Relaxed structures: LuAuSn

The outermost plane of Au on both faces of a (110) film of LuAuSn was replaced by Li, Zn or Hg. The film has 9 atoms in its cell. They relaxed, at the in-plane lattice that an earlier step gave it.

A (110) film of LuAuSn, about 7 Å thick, relaxed in PBE (GPAW):
9
Lattice="6.6605 0 0 0 4.7097 0 0 0 17.7077" pbc="T T F"
Sn 3.396 2.355 6.255
Au 1.713 0 6.492
Lu 6.655 2.355 6.556
Lu 3.252 0 8.854
Sn 6.61 0 8.854
Au 4.908 2.355 8.854
Au 1.713 0 11.215
Lu 6.655 2.355 11.152
Sn 3.396 2.355 11.453

A (110) film of LuAuSn, about 7 Å thick, with Li for the outermost Au, relaxed in PBE (GPAW):
9
Lattice="6.6605 0 0 0 4.7097 0 0 0 18.2043" pbc="T T F"
Li 3.235 0 5.546
Sn 2.893 2.355 6.74
Lu 6.505 2.355 7.126
Lu 2.544 0 9.102
Sn 6.084 0 9.102
Au 4.403 2.355 9.102
Lu 6.505 2.355 11.078
Sn 2.893 2.355 11.464
Li 3.235 0 12.658

A (110) film of LuAuSn, about 7 Å thick, with Zn for the outermost Au, relaxed in PBE (GPAW):
9
Lattice="6.6605 0 0 0 4.7097 0 0 0 18.2043" pbc="T T F"
Zn 1.735 0 6.642
Sn 3.278 2.355 6.636
Lu 6.643 2.355 6.855
Sn 0.083 0 9.102
Lu 3.304 0 9.102
Au 4.94 2.355 9.102
Lu 6.643 2.355 11.35
Zn 1.735 0 11.562
Sn 3.278 2.355 11.568

A (110) film of LuAuSn, about 7 Å thick, with Hg for the outermost Au, relaxed in PBE (GPAW):
9
Lattice="6.6605 0 0 0 4.7097 0 0 0 18.2043" pbc="T T F"
Hg 1.751 0 6.397
Sn 3.47 2.355 6.513
Lu 6.618 2.355 6.85
Lu 3.188 0 9.102
Sn 6.604 0 9.102
Au 4.827 2.355 9.102
Lu 6.618 2.355 11.354
Sn 3.47 2.355 11.692
Hg 1.751 0 11.807
